Orthorhombic RuCo2Rh6 from first principles

This crystal was derived from RuRh8 (I4/mmm) by replacing 25% of the Rh by Co in an ordered pattern.

Method
Structure relaxed by PBEsol in the program VASP. Also run on that structure: r2SCAN (VASP) and TM (VASP). Relaxed separately: the machine-learned potential MACE-MPA-0.

Computing times, on virtual CPUs of a shared Intel Xeon server
Method | k-points | One run
PBEsol (VASP) | 9×9×9 | not given
r2SCAN (VASP) | 9×9×9 | not given
TM (VASP) | 9×9×9 | not given
MACE-MPA-0 | n/a | under 1 s on 1 CPU
PBEsol+DMFT (w2dynamics) | 10×10×10 | 15 min on 16 CPUs
One run is the wall time to compute the 9-atom cell from scratch, at fixed geometry with those k-points, plus any analysis of its bands, orbitals and charges, which differs between methods. DMFT's k-points and times are for primitive cells, which can have fewer atoms, and one run covers its bands and all the iterations of its loop.

TM is Tao and Mo's meta-GGA, which comes from an expansion of the density matrix. The density of states is a broadened average over interpolated bands, and can be 20% or more from the value at the Fermi level itself. The spins were started parallel, and another order may lie lower.

Structure
The crystal is orthorhombic (Immm). Its primitive cell in POSCAR format:
RuCo2Rh6
1.0
-3.9449 3.9485 1.8478
3.9449 -3.9485 1.8478
3.9449 3.9485 -1.8478
Ru Rh Co
1 6 2
Direct
0 0 0
0.3358 0.3331 0.6688
0.6642 0.6669 0.3312
0.3358 0.6669 0.0027
0.6642 0.3331 0.9973
0.337 0 0.337
0.663 0 0.663
0 0.3319 0.3319
0 0.6681 0.6681

Properties
Property | Method and value
Formation energy (eV/atom) | PBEsol gives 0.067, MACE-MPA-0 gives 0.072
Spin moment per atom (μB) | PBEsol gives 0.14, r2SCAN gives 0.39, TM gives 0.23
Volume per atom (Å³) | PBEsol gives 12.79, MACE-MPA-0 gives 13.62
Bulk modulus (GPa) | MACE-MPA-0 gives 261
Density of states within 0.4 eV of E_F (states/eV per atom) | PBEsol gives 1.42, r2SCAN gives 1.30, TM gives 1.36

It has no band gap in PBEsol, and the states at the Fermi level are mainly Rh d and Co d. Dynamical mean-field theory (PBEsol+DMFT in w2dynamics; U = 7.3 eV and J = 0.88 eV on Co d; U = 4.5 eV and J = 0.67 eV on Rh d; U = 4.7 eV and J = 0.62 eV on Ru d) describes the paramagnet at 600 K. Such results depend on U and J. The paramagnet is a Fermi liquid. It has a mass enhancement of 1.4 and no large unscreened d moment.

Stability
At 0 K, MACE-MPA-0 finds no imaginary vibration in a supercell of 72 atoms. In PBEsol it is unstable against its elements.